Relaxed structures: Ru5Si3

Biaxial strain was applied to Ru5Si3 in the (001) plane. Positive strain is tensile. The atoms and the rest of the lattice relaxed, so that the only stress is the imposed one.

Ru5Si3 (Pbam), relaxed in PBEsol (VASP):
{"group": "Pbam", "cell": {"a": 5.208, "b": 9.768, "c": 4.013}, "sites": [["Ru", "2c", 0, 0.5, 0], ["Ru", "4g", 0.1562, 0.7725, 0], ["Ru", "4h", 0.1663, 0.1096, 0.5], ["Si", "2a", 0, 0, 0], ["Si", "4h", 0.1334, 0.3638, 0.5]]}

Ru5Si3 (Pbam), -0.8% biaxial strain in the (001) plane, relaxed in PBEsol (VASP):
{"group": "Pbam", "cell": {"a": 5.166, "b": 9.69, "c": 4.042}, "sites": [["Ru", "2c", 0, 0.5, 0], ["Ru", "4g", 0.1568, 0.7721, 0], ["Ru", "4h", 0.1661, 0.1104, 0.5], ["Si", "2a", 0, 0, 0], ["Si", "4h", 0.1374, 0.3661, 0.5]]}

Ru5Si3 (Pbam), +0.8% biaxial strain in the (001) plane, relaxed in PBEsol (VASP):
{"group": "Pbam", "cell": {"a": 5.249, "b": 9.846, "c": 3.984}, "sites": [["Ru", "2c", 0, 0.5, 0], ["Ru", "4g", 0.1559, 0.7729, 0], ["Ru", "4h", 0.1664, 0.1089, 0.5], ["Si", "2a", 0, 0, 0], ["Si", "4h", 0.1288, 0.3613, 0.5]]}

Ru5Si3 (Pbam), +1.6% biaxial strain in the (001) plane, relaxed in PBEsol (VASP):
{"group": "Pbam", "cell": {"a": 5.291, "b": 9.925, "c": 3.957}, "sites": [["Ru", "2c", 0, 0.5, 0], ["Ru", "4g", 0.1559, 0.7734, 0], ["Ru", "4h", 0.1661, 0.1084, 0.5], ["Si", "2a", 0, 0, 0], ["Si", "4h", 0.123, 0.3585, 0.5]]}

Ru5Si3 (Pbam), +1.6% biaxial strain in the (001) plane, other dimensions held, relaxed in PBEsol (VASP):
{"group": "Pbam", "cell": {"a": 5.291, "b": 9.925, "c": 4.013}, "sites": [["Ru", "2c", 0, 0.5, 0], ["Ru", "4g", 0.1572, 0.7735, 0], ["Ru", "4h", 0.1659, 0.1086, 0.5], ["Si", "2a", 0, 0, 0], ["Si", "4h", 0.1245, 0.3596, 0.5]]}
